Relaxed structures: InAlN2

The Al and In atoms of InAlN2 were arranged in different patterns on the sites that they share. All patterns used one cell of 16 atoms with 8 of these sites, and the atoms and the lattice relaxed.

InAlN2 (Cm), Cm order with 58% unlike pairs, relaxed in PBEsol (VASP):
{"group": "Cm", "cell": {"a": 12.126, "b": 3.307, "c": 5.771, "beta": 117.74}, "sites": [["Al", "2a", 0.2551, 0, 0.2578], ["Al", "2a", 0.4947, 0.5, 0.3256], ["In", "2a", 0.0067, 0.5, 0.8423], ["In", "2a", 0.2447, 0.5, 0.7392], ["N", "2a", 0.1745, 0, 0.477], ["N", "2a", 0.2062, 0.5, 0.0672], ["N", "2a", 0.4374, 0, 0.4194], ["N", "2a", 0.4405, 0.5, 0.9649]]}

InAlN2 (Cm), Cm order with 54% unlike pairs, relaxed in PBEsol (VASP):
{"group": "Cm", "cell": {"a": 10.742, "b": 6.629, "c": 7.859, "beta": 132.83}, "sites": [["Al", "2a", 0.1725, 0.5, 0.3374], ["Al", "2a", 0.2453, 0.5, 0.0005], ["Al", "4b", 0.0004, 0.2542, 0.4991], ["In", "2a", 0.1628, 0, 0.3356], ["In", "2a", 0.2606, 0, 0.0081], ["In", "4b", 0.4138, 0.2543, 0.8257], ["N", "2a", 0.3593, 0.5, 0.3399], ["N", "2a", 0.3741, 0, 0.3613], ["N", "2a", 0.421, 0.5, 0.0017], ["N", "2a", 0.4679, 0, 0.0274], ["N", "4b", 0.1111, 0.2656, 0.8195], ["N", "4b", 0.1695, 0.2726, 0.4831]]}
